Relaxed structures: MoO3

The amount of Li in MoO3 was varied, by putting it in place of one Mo atom in cells of 32 and 16 atoms. In each cell the atoms and the lattice relaxed.

Li substituting for Mo in MoO3 (Pnma), 12.5% Li, spin-polarized, relaxed in r2SCAN+rVV10:
32
Lattice="-0.4359 3.639 3.8456 -0.4359 -3.639 3.8456 15.4292 0 -2.0534" pbc="T T T"
Mo 9.235 0.91 -0.116
Mo 6.237 -0.878 0.094
O 8.63 -0.922 0.098
O 10.833 0.91 0.346
O 13.594 -0.694 0.614
Li 0.638 0.91 0.956
O 6.255 -0.833 1.84
O 8.857 -2.729 1.976
O 3.316 0.91 2.002
O 8.643 0.91 1.958
O 11.46 -1.145 2.202
O 11.46 2.965 2.202
Mo 13.114 -0.908 2.295
Mo 13.114 2.728 2.295
O 13.772 -2.729 2.441
O 2.285 0.91 2.604
O 13.222 0.91 2.812
O 1.378 -2.729 3.32
O 6.452 -2.729 3.637
O 4.174 -1.108 3.583
O 4.174 2.928 3.583
Mo 8.82 0.91 3.699
O 6.251 0.91 3.771
Mo 5.801 -0.941 3.94
O 8.194 -0.897 3.944
O 10.468 0.91 3.887
O 13.158 -1.126 4.46
O 0.06 -0.57 4.876
O 2.598 0.91 4.884
O 0.06 2.389 4.876
Mo 0.845 0.91 5.44
O 5.819 -0.987 5.686

Li substituting for Mo in MoO3 (Pnma), 12.5% Li, spin-polarized, relaxed in rVV10:
32
Lattice="-0.4052 3.674 3.8757 -0.4052 -3.674 3.8757 15.9341 0 -1.8889" pbc="T T T"
Mo 9.566 0.918 0.049
Mo 6.482 -0.883 0.246
O 8.951 -0.933 0.256
O 11.189 0.918 0.503
O 14.036 -0.687 0.742
O 6.525 -0.813 2.017
O 6.525 2.65 2.017
O 9.217 -2.755 2.146
O 8.965 0.918 2.128
O 3.516 0.918 2.198
O 11.883 -1.181 2.354
Mo 13.557 -0.921 2.445
Mo 13.557 2.758 2.445
O 11.883 3.018 2.354
O 14.257 -2.755 2.559
O 2.439 0.918 2.75
O 13.651 0.918 2.959
O 1.514 -2.755 3.218
O 6.747 -2.755 3.799
O 4.42 -1.119 3.789
O 4.42 2.956 3.789
Mo 9.188 0.918 3.889
O 6.52 0.918 3.991
O 10.863 0.918 4.037
Mo 6.077 -0.954 4.121
O 8.546 -0.904 4.132
Li 0.223 -2.755 4.624
O 13.631 -1.15 4.618
O 2.604 0.918 4.576
O 0.059 -0.571 4.848
O 0.059 2.408 4.848
Mo 0.904 0.918 5.353

Li substituting for Mo in MoO3 (Pnma), 25% Li, spin-polarized, relaxed in r2SCAN+rVV10:
16
Lattice="0 3.717 0 -0.1945 0 3.9112 14.0473 0 -0.8413" pbc="T T T"
O 12.831 0.929 -0.516
O 0.572 2.788 0.79
Mo 8.498 0.929 0.941
O 6.114 0.929 1.141
O 3.967 2.788 1.145
Li 0.547 0.929 1.175
O 10.138 0.929 1.187
O 7.934 2.788 1.209
Mo 5.623 2.788 1.414
O 12.719 2.788 1.378
O 1.83 0.929 2.969
O 3.03 0.929 3.083
O 8.148 0.929 3.112
Mo 12.319 2.788 3.102
O 5.723 2.788 3.152
O 10.635 2.788 3.187

Li substituting for Mo in MoO3 (Pnma), 25% Li, spin-polarized, relaxed in rVV10:
16
Lattice="0 3.7612 0 -0.1939 0 3.9554 14.2014 0 -0.841" pbc="T T T"
O 13.026 0.94 -0.555
O 0.59 2.821 0.846
Mo 8.585 0.94 0.967
Li 0.618 0.94 1.159
O 6.145 0.94 1.161
O 10.25 0.94 1.21
O 3.966 2.821 1.167
O 8.014 2.821 1.232
Mo 5.646 2.821 1.431
O 12.88 2.821 1.377
O 1.813 0.94 3.022
O 3.039 0.94 3.133
Mo 12.507 2.821 3.137
O 8.235 0.94 3.159
O 5.755 2.821 3.192
O 10.8 2.821 3.233
